Relaxed structures: Zr2FePtSb2

In Zr2FePtSb2, one Fe atom in 4 was replaced by Mn or Ru. All runs used one cell of 24 atoms, in which the atoms and the lattice relaxed.

Zr2FePtSb2 (I-42d), relaxed in optPBE-vdW (VASP):
{"group": "I-42d", "cell": {"a": 6.313, "c": 12.485}, "sites": [["Fe", "4a", 0, 0, 0], ["Pt", "4b", 0, 0, 0.5], ["Sb", "8d", 0.2308, 0.25, 0.125], ["Zr", "8d", 0.2404, 0.75, 0.125]]}

Zr2FePtSb2 (I-42d), relaxed in r2SCAN+rVV10 (our DFT code):
{"group": "I-42d", "cell": {"a": 6.236, "c": 12.345}, "sites": [["Fe", "4a", 0, 0, 0], ["Pt", "4b", 0, 0, 0.5], ["Sb", "8d", 0.2321, 0.25, 0.125], ["Zr", "8d", 0.2397, 0.75, 0.125]]}

Mn substituting for Fe in Zr2FePtSb2 (I-42d), 1 in 4, spin-polarized, relaxed in r2SCAN (our DFT code) (doubtful):
24
Lattice="-3.1388 -3.139 6.212 3.1388 3.139 6.212 -6.2781 6.2785 0" pbc="T T T"
Zr -1.534 1.541 1.522
Zr -4.758 4.724 1.541
Pt -3.139 0 3.111
Fe -6.278 3.139 3.108
Sb -1.559 1.702 4.644
Zr -4.694 1.622 4.674
Zr 1.601 1.601 4.688
Sb -4.716 4.586 4.651
Zr -7.862 4.657 4.674
Zr -1.601 4.678 4.688
Pt -6.281 0.009 6.212
Fe -3.15 3.153 6.212
Pt -6.275 6.27 6.212
Fe -3.128 9.404 6.212
Zr -1.605 1.599 7.734
Sb -1.702 -1.56 7.777
Sb -4.576 1.56 7.777
Zr -4.659 4.694 7.753
Sb -1.693 4.716 7.775
Sb -4.585 7.84 7.775
Mn -3.139 0 9.316
Pt -6.278 3.139 9.313
Sb -1.58 1.437 10.856
Sb -4.701 4.832 10.863

Mn substituting for Fe in Zr2FePtSb2 (I-42d), 1 in 4, spin-polarized, relaxed in PBEsol (our DFT code):
24
Lattice="-3.1125 -3.1122 6.1535 3.1125 3.1122 6.1535 -6.2253 6.2248 0" pbc="T T T"
Zr -1.504 1.543 1.523
Zr -4.728 4.676 1.531
Pt -3.113 0 3.083
Fe -6.225 3.112 3.078
Mn 0 3.112 3.08
Zr -4.663 1.616 4.622
Zr 1.572 1.604 4.628
Sb -1.549 1.68 4.606
Zr -7.788 4.609 4.622
Sb -4.674 4.553 4.609
Zr -1.572 4.621 4.628
Pt -6.227 0.008 6.153
Fe -3.121 3.125 6.154
Pt -6.224 6.217 6.153
Fe -3.105 9.325 6.154
Sb -1.681 -1.547 7.701
Sb -4.544 1.548 7.701
Zr -1.609 1.57 7.676
Zr -4.61 4.661 7.685
Sb -1.672 4.673 7.698
Sb -4.554 7.776 7.698
Pt -6.225 3.112 9.224
Sb -1.564 1.432 10.759
Sb -4.664 4.785 10.762

Mn substituting for Fe in Zr2FePtSb2 (I-42d), 1 in 4, spin-polarized, relaxed in optPBE-vdW (VASP):
24
Lattice="-3.1631 -3.1629 6.2508 3.1631 3.1629 6.2508 -6.3267 6.3263 0" pbc="T T T"
Zr -1.537 1.561 1.541
Zr -4.8 4.754 1.553
Pt -3.163 0 3.132
Fe -6.327 3.163 3.127
Mn 0 3.163 3.126
Zr -4.737 1.639 4.697
Zr 1.604 1.621 4.71
Sb -1.572 1.718 4.675
Sb -4.752 4.619 4.68
Zr -7.917 4.688 4.697
Zr -1.605 4.705 4.71
Pt -6.328 0.008 6.251
Fe -3.171 3.178 6.251
Pt -6.325 6.319 6.251
Fe -3.156 9.475 6.251
Sb -1.717 -1.571 7.824
Sb -4.61 1.572 7.824
Zr -1.626 1.602 7.792
Zr -4.69 4.735 7.804
Sb -1.707 4.751 7.823
Sb -4.62 7.901 7.823
Pt -6.327 3.163 9.369
Sb -1.592 1.445 10.926
Sb -4.738 4.871 10.93

Mn substituting for Fe in Zr2FePtSb2 (I-42d), 1 in 4, spin-polarized, relaxed in r2SCAN+rVV10 (our DFT code) (doubtful):
24
Lattice="-3.1283 -3.1285 6.1915 3.1283 3.1285 6.1915 -6.2572 6.2575 0" pbc="T T T"
Zr -1.528 1.536 1.517
Zr -4.744 4.707 1.536
Pt -3.128 0 3.101
Fe -6.257 3.129 3.097
Sb -1.554 1.694 4.629
Sb -4.701 4.573 4.636
Zr -4.679 1.618 4.659
Zr 1.595 1.597 4.672
Zr -7.835 4.64 4.659
Zr -1.595 4.66 4.672
Pt -6.26 0.009 6.191
Fe -3.139 3.142 6.192
Pt -6.254 6.249 6.191
Fe -3.118 9.372 6.192
Zr -1.601 1.593 7.709
Zr -4.642 4.679 7.727
Sb -1.693 -1.555 7.751
Sb -4.564 1.555 7.751
Sb -1.686 4.701 7.75
Sb -4.572 7.814 7.75
Mn -3.128 0 9.286
Pt -6.257 3.129 9.282
Sb -1.575 1.434 10.82
Sb -4.685 4.814 10.827

Ru substituting for Fe in Zr2FePtSb2 (I-42d), 1 in 4, relaxed in r2SCAN (our DFT code):
24
Lattice="-3.1397 -3.1398 6.2291 3.1397 3.1398 6.2291 -6.2767 6.2768 0" pbc="T T T"
Zr -1.525 1.539 1.532
Zr -4.77 4.702 1.554
Fe -6.277 3.138 3.116
Ru 0.001 3.139 3.114
Pt -3.138 6.277 3.116
Zr -4.718 1.635 4.669
Zr 1.602 1.611 4.704
Sb -1.607 1.66 4.7
Zr -7.836 4.641 4.669
Sb -4.712 4.594 4.666
Zr -1.6 4.667 4.704
Fe -3.145 3.158 6.23
Pt -6.272 6.277 6.229
Pt -0.004 6.278 6.229
Fe -3.13 9.397 6.23
Sb -1.657 -1.607 7.754
Sb -4.621 1.606 7.754
Zr -1.614 1.599 7.761
Zr -4.645 4.714 7.783
Sb -1.686 4.714 7.794
Sb -4.589 7.841 7.794
Pt 0.001 3.139 9.342
Sb -1.532 1.479 10.929
Sb -4.703 4.821 10.896

Ru substituting for Fe in Zr2FePtSb2 (I-42d), 1 in 4, relaxed in PBEsol (our DFT code):
24
Lattice="-3.1182 -3.1182 6.1848 3.1182 3.1182 6.1848 -6.2338 6.2338 0" pbc="T T T"
Zr -1.516 1.529 1.521
Zr -4.736 4.669 1.544
Fe -6.234 3.116 3.094
Ru 0.001 3.118 3.092
Pt -3.116 6.234 3.094
Zr -4.686 1.622 4.635
Zr -7.783 4.61 4.635
Sb -4.68 4.562 4.634
Sb -1.597 1.649 4.667
Zr 1.59 1.599 4.671
Zr -1.589 4.636 4.671
Fe -3.124 3.136 6.185
Pt -6.229 6.234 6.185
Pt -0.004 6.235 6.185
Fe -3.108 9.333 6.185
Sb -1.646 -1.596 7.698
Sb -4.589 1.595 7.698
Zr -1.601 1.588 7.706
Zr -4.615 4.682 7.729
Sb -1.675 4.682 7.739
Sb -4.557 7.787 7.739
Pt 0.001 3.118 9.275
Sb -4.671 4.789 10.818
Sb -1.52 1.468 10.852

Ru substituting for Fe in Zr2FePtSb2 (I-42d), 1 in 4, relaxed in optPBE-vdW (VASP):
24
Lattice="-3.1677 -3.1677 6.2794 3.1677 3.1677 6.2794 -6.3326 6.3326 0" pbc="T T T"
Zr -1.541 1.555 1.546
Zr -4.808 4.743 1.567
Fe -6.333 3.166 3.141
Ru 0.001 3.167 3.14
Pt -3.166 6.333 3.142
Zr -4.761 1.645 4.706
Zr 1.614 1.623 4.741
Sb -1.622 1.68 4.739
Sb -4.754 4.629 4.704
Zr -7.906 4.686 4.706
Zr -1.613 4.711 4.741
Fe -3.173 3.185 6.28
Pt -6.328 6.333 6.279
Pt -0.004 6.334 6.279
Fe -3.158 9.481 6.28
Sb -1.677 -1.622 7.816
Sb -4.657 1.621 7.816
Zr -1.625 1.612 7.826
Zr -4.691 4.756 7.847
Sb -1.707 4.755 7.856
Sb -4.624 7.911 7.856
Pt 0.001 3.167 9.417
Sb -1.544 1.486 11.019
Sb -4.745 4.87 10.984

Ru substituting for Fe in Zr2FePtSb2 (I-42d), 1 in 4, relaxed in r2SCAN+rVV10 (our DFT code):
24
Lattice="-3.1299 -3.1299 6.2102 3.1299 3.1299 6.2102 -6.2569 6.2569 0" pbc="T T T"
Zr -1.52 1.534 1.527
Zr -4.755 4.687 1.55
Fe -6.258 3.128 3.106
Ru 0.001 3.129 3.105
Pt -3.128 6.258 3.107
Zr -4.703 1.63 4.654
Zr 1.597 1.607 4.69
Sb -1.602 1.653 4.685
Zr -7.812 4.625 4.654
Sb -4.697 4.581 4.652
Zr -1.596 4.652 4.69
Fe -3.135 3.148 6.211
Pt -6.252 6.257 6.21
Pt -0.004 6.258 6.21
Fe -3.12 9.368 6.211
Sb -1.65 -1.602 7.73
Sb -4.609 1.6 7.73
Zr -1.609 1.595 7.737
Zr -4.63 4.699 7.76
Sb -1.679 4.699 7.77
Sb -4.576 7.816 7.77
Pt 0.001 3.129 9.313
Sb -1.527 1.476 10.896
Sb -4.688 4.804 10.862

Ru substituting for Fe in Zr2FePtSb2 (I-42d), 1 in 4, relaxed in HSE06 (our DFT code):
24
Lattice="-3.1221 -3.1221 6.1946 3.1221 3.1221 6.1946 -6.2417 6.2419 0" pbc="T T T"
Zr -1.497 1.524 1.516
Zr -4.766 4.677 1.545
Fe -6.242 3.12 3.099
Ru 0.001 3.122 3.096
Pt -3.12 6.242 3.1
Zr -4.69 1.649 4.645
Zr -7.794 4.592 4.645
Sb -4.688 4.585 4.64
Sb -1.593 1.636 4.668
Zr 1.599 1.621 4.684
Zr -1.598 4.622 4.684
Fe -3.127 3.141 6.195
Pt -6.236 6.241 6.195
Pt -0.005 6.244 6.195
Fe -3.113 9.344 6.195
Sb -1.633 -1.594 7.715
Sb -4.61 1.593 7.715
Zr -1.624 1.597 7.71
Zr -4.597 4.685 7.74
Sb -1.66 4.69 7.754
Sb -4.581 7.795 7.754
Pt 0.001 3.122 9.289
Sb -4.675 4.777 10.835
Sb -1.527 1.485 10.863
